Crystal record: MgHgSi2P4 (I-4)

The starting structure is a calculated one from the Open Quantum Materials Database.

Method
The geometry is from r2SCAN (VASP, 450 eV cutoff) under symmetry constraints. Single-point runs followed with the hybrid HSE06 (VASP).

Computing times, on virtual CPUs of a shared Intel Xeon server
Method | k-points | One run
r2SCAN (VASP) | 7×7×7 | not given
GLLB-SC (GPAW) | 7×7×7 | 2 min on 2 CPUs
MN15-L (VASP) | 7×7×7 | not given
M05-2X (VASP) | 4×4×4 | not given
HSE06 (VASP) | 4×4×4 | not given
One run is the wall time to compute the 8-atom cell from scratch, at fixed geometry with those k-points, plus any analysis of its bands, orbitals and charges, which differs between methods.

Spin-orbit coupling is left out of the properties listed below, though the crystal holds Hg. The formation energy's elemental references include orthorhombic P. The thermal expansion is from quasi-harmonic theory to first order, for the perfect crystal. Against 74 measured crystals, r2SCAN's mean coefficient was typically 10% off, and one time in ten 30% or more. PBEsol's was no worse, at 9% and 21%. The phonons were computed in supercells, with k-meshes of their own. The learned potential's expansion is only a rough guide: typically 10% off PBEsol's, and at times a third or more.

Structure
The crystal is tetragonal (I-4). Its primitive cell in JSON:
{"lattice_angstrom": [[-2.8347, 2.8347, 5.2112], [2.8347, -2.8347, 5.2112], [2.8347, 2.8347, -5.2112]], "species": ["Mg", "Si", "Si", "P", "P", "P", "P", "Hg"], "fractional": [[0.0, 0.0, 0.0], [0.5, 0.5, 0.0], [0.75, 0.25, 0.5], [0.4169, 0.8765, 0.0476], [0.1235, 0.1711, 0.5403], [0.8289, 0.3692, 0.9524], [0.6308, 0.5831, 0.4597], [0.25, 0.75, 0.5]]}

Properties
Property | Method and value
Band gap (eV) | r2SCAN gives 1.82, HSE06 gives 2.23
Formation energy (eV/atom) | r2SCAN gives −0.325
Volume per atom (Å³) | r2SCAN gives 20.94
Mean linear thermal expansion coefficient at 300 K (10⁻⁶/K) | r2SCAN gives 4.80

In r2SCAN the gap is nearly direct; the valence edge is mainly P p. M05-2X typically makes a semiconductor's gap 2.1 eV too wide. The hybrid M05-2X in the program VASP disagrees on the band gap, giving 4.03 eV.

Stability
At 0 K, r2SCAN finds no imaginary vibration at the zone centre.